Relaxed structures: WSe2

Biaxial strain was applied to a sheet of WSe2 in its plane. Positive strain is tensile. Only the atoms relaxed in the strained cells.

A sheet of WSe2, -0.5% biaxial strain in its plane, relaxed in r2SCAN (GPAW):
3
Lattice="3.2978 0 0 -1.6489 2.856 0 0 0 16.3726" pbc="T T F"
Se 0 1.904 6.519
W 1.649 0.952 8.186
Se 0 1.904 9.853

A sheet of WSe2, +0.5% biaxial strain in its plane, relaxed in r2SCAN (GPAW):
3
Lattice="3.3309 0 0 -1.6655 2.8847 0 0 0 16.3726" pbc="T T F"
Se 0 1.923 6.531
W 1.665 0.962 8.186
Se 0 1.923 9.841

A sheet of WSe2, +1% biaxial strain in its plane, relaxed in r2SCAN (GPAW):
3
Lattice="3.3475 0 0 -1.6738 2.899 0 0 0 16.3726" pbc="T T F"
Se 0 1.933 6.537
W 1.674 0.966 8.186
Se 0 1.933 9.836
